Crystal record: Ge3Sn2MgO6 (P4mm)

This crystal was built from Cd3Sn2ZnO6 (P4mm; itself made from SnO by substitution) by replacing Zn by Mg, then replacing Cd by Ge.

How was it computed?
The DFT code relaxed the cell in rVV10, with the DFT code's soft PAW datasets, plane waves to 420 eV, Gaussian smearing of 0.1 eV.

Computing times, on virtual CPUs of a shared Intel Xeon (Granite Rapids) server
Method | k-points | One run
rVV10 | 8×8×3 | 1.7 min on 1 CPU
One run is the wall time to compute the 12-atom cell from scratch, at fixed geometry with those k-points, plus any analysis of its bands, orbitals and charges, which differs between methods.

The cell's proportions changed by 29% as it relaxed. A machine-learned potential finds that this structure, once disturbed, distorts and gains at least 76 meV per atom. In rVV10, the valence edge lies off the points of symmetry and was only roughly located, which at times puts the hole mass 10% or more off. The geometry comes from the rVV10 functional, which tends to make lattice constants too large, by up to about 3%.

Where are the atoms?
data_Ge3Sn2MgO6
_symmetry_space_group_name_H-M 'P4mm'
_symmetry_Int_Tables_number 99
_cell_length_a 3.796
_cell_length_b 3.796
_cell_length_c 14.013
_cell_angle_alpha 90
_cell_angle_beta 90
_cell_angle_gamma 90
loop_
_atom_site_label
_atom_site_fract_x
_atom_site_fract_y
_atom_site_fract_z
O1 0 0.5 0.9906
O2 0 0.5 0.3241
O3 0 0.5 0.6786
Mg1 0.5 0.5 0.646
Ge1 0 0 0.0591
Ge2 0 0 0.7466
Ge3 0.5 0.5 0.9175
Sn1 0.5 0.5 0.2362
Sn2 0 0 0.4081

Mg has 4 O at 1.95 Å; Sn has 4 O at 2.23 to 2.26 Å; Ge has 4 O at 2.12 to 2.16 Å.

What does the calculation predict?
Property | rVV10
Band gap (eV) | 1.54
Formation energy (eV/atom) | −1.477
Volume per atom (Å³) | 16.83
Harmonic-mean hole mass (m_e) | 1.61

In rVV10 the gap is indirect; the valence edge is mainly O p and Ge s.